Relaxed structures: SnSi4C3Ge2

One point defect at a time was put into SnSi4C3Ge2: Ge-on-C antisite (site 2 of 3); Sn-on-Si antisite (site 3 of 4); Ge vacancy (3-fold site). The perfect cell has 30 atoms. Its lattice was held, and the atoms relaxed.

SnSi4C3Ge2 (P3m1), relaxed in PBEsol (GPAW):
{"group": "P3m1", "cell": {"a": 3.465, "c": 14.724}, "sites": [["C", "1a", 0, 0, 0.5564], ["C", "1c", "2/3", "1/3", 0.1557], ["C", "1c", "2/3", "1/3", 0.7215], ["Ge", "1a", 0, 0, 0.9516], ["Ge", "1b", "1/3", "2/3", 0.3519], ["Si", "1a", 0, 0, 0.4276], ["Si", "1b", "1/3", "2/3", 0.1907], ["Si", "1c", "2/3", "1/3", 0.0264], ["Si", "1c", "2/3", "1/3", 0.5939], ["Sn", "1a", 0, 0, 0.7743]]}

A neutral Ge-on-C antisite (site 2 of 3) in SnSi4C3Ge2 (P3m1), 30-atom cell, relaxed in PBEsol (GPAW):
{"group": "P31m", "cell": {"a": 6.002, "c": 14.724}, "sites": [["C", "2b", "1/3", "2/3", 0.5606], ["C", "3c", 0, 0.3286, 0.1545], ["C", "3c", 0, 0.3441, 0.727], ["Ge", "1a", 0, 0, 0.5474], ["Ge", "1a", 0, 0, 0.9452], ["Ge", "2b", "1/3", "2/3", 0.9577], ["Ge", "3c", 0, 0.6412, 0.3474], ["Si", "1a", 0, 0, 0.3924], ["Si", "2b", "1/3", "2/3", 0.4315], ["Si", "3c", 0, 0.3234, 0.0263], ["Si", "3c", 0, 0.3757, 0.6001], ["Si", "3c", 0, 0.659, 0.1877], ["Sn", "1a", 0, 0, 0.7687], ["Sn", "2b", "1/3", "2/3", 0.784]]}

A neutral Sn-on-Si antisite (site 3 of 4) in SnSi4C3Ge2 (P3m1), 30-atom cell, relaxed in PBEsol (GPAW):
{"group": "P31m", "cell": {"a": 6.002, "c": 14.724}, "sites": [["C", "3c", 0, 0.3351, 0.5579], ["C", "3c", 0, 0.619, 0.1524], ["C", "3c", 0, 0.6666, 0.7222], ["Ge", "1a", 0, 0, 0.3605], ["Ge", "2b", "1/3", "2/3", 0.3515], ["Ge", "3c", 0, 0.3266, 0.9506], ["Si", "2b", "1/3", "2/3", 0.1894], ["Si", "3c", 0, 0.3392, 0.4294], ["Si", "3c", 0, 0.6579, 0.0251], ["Si", "3c", 0, 0.667, 0.5951], ["Sn", "1a", 0, 0, 0.1862], ["Sn", "3c", 0, 0.3326, 0.7746]]}

A neutral Ge vacancy (3-fold site) in SnSi4C3Ge2 (P3m1), 30-atom cell, relaxed in PBEsol (GPAW):
{"group": "P31m", "cell": {"a": 6.002, "c": 14.724}, "sites": [["C", "1a", 0, 0, 0.5558], ["C", "2b", "1/3", "2/3", 0.5576], ["C", "3c", 0, 0.3274, 0.15], ["C", "3c", 0, 0.3283, 0.7243], ["Ge", "2b", "1/3", "2/3", 0.9555], ["Ge", "3c", 0, 0.664, 0.3491], ["Si", "1a", 0, 0, 0.4276], ["Si", "2b", "1/3", "2/3", 0.4299], ["Si", "3c", 0, 0.2511, 0.0198], ["Si", "3c", 0, 0.3302, 0.5988], ["Si", "3c", 0, 0.6649, 0.1849], ["Sn", "1a", 0, 0, 0.7954], ["Sn", "2b", "1/3", "2/3", 0.7761]]}
